Crystal record: SrBi2HfS5O (P1)

This crystal was built from SrBi2HfO6 (R3) by replacing 83.3% of the O by S in an ordered pattern.

The geometry is from r2SCAN (VASP, 520 eV cutoff). Single-point runs followed with the hybrid HSE06 (VASP). Values from PBEsol (VASP) follow a separate relaxation.

Computing times, on virtual CPUs of a shared Intel Xeon server
Method | k-points | One run
r2SCAN (VASP) | 5×5×5 | 4.7 min on 16 CPUs
PBEsol (VASP) | 5×5×5 | 3.9 min on 8 CPUs
SCAN (VASP) | 5×5×5 | 10 min on 6 CPUs
HSE06 (VASP) | 3×3×3 | 17 min on 16 CPUs
One run is the wall time to compute the 10-atom cell from scratch, at fixed geometry with those k-points, plus any analysis of its bands, orbitals and charges, which differs between methods.

Spin-orbit coupling is left out of the properties listed below, though the crystal holds Bi. The formation energy's elemental references include the S8 molecule.

The crystal is triclinic (P1). Its primitive cell in JSON:
{"lattice_angstrom": [[-3.5547, 6.257, 1.8189], [3.4897, 6.106, 2.1474], [-0.3169, 6.157, -3.9002]], "species": ["S", "S", "S", "S", "S", "O", "Sr", "Hf", "Bi", "Bi"], "fractional": [[0.2013, 0.6007, 0.831], [0.5797, 0.8335, 0.234], [0.8111, 0.2286, 0.6163], [0.4052, 0.1077, 0.6127], [0.1446, 0.6621, 0.3488], [0.7342, 0.4018, 0.1193], [0.9441, 0.0412, 0.0229], [0.5112, 0.4561, 0.4336], [0.8012, 0.7285, 0.8382], [0.2212, 0.2936, 0.297]]}

Property | r2SCAN | HSE06 | PBEsol
Band gap (eV) | 2.10 | 2.58 | 1.63
Formation energy (eV/atom) | −1.430 | n/a | −1.282
Volume per atom (Å³) | 25.52 | n/a | 24.54
Harmonic-mean electron mass (m_e) | 1.300 | n/a | n/a

In r2SCAN the gap is indirect; the valence edge is mainly S p; the conduction edge is mainly Bi p and Hf d.

At 0 K, the machine-learned potential MACE-MPA-0 finds no imaginary vibration in a supercell of 80 atoms. Its r2SCAN energy of mixing from SrBi2HfO6 and SrBi2HfS6 in the R3 structure is −16 meV/atom.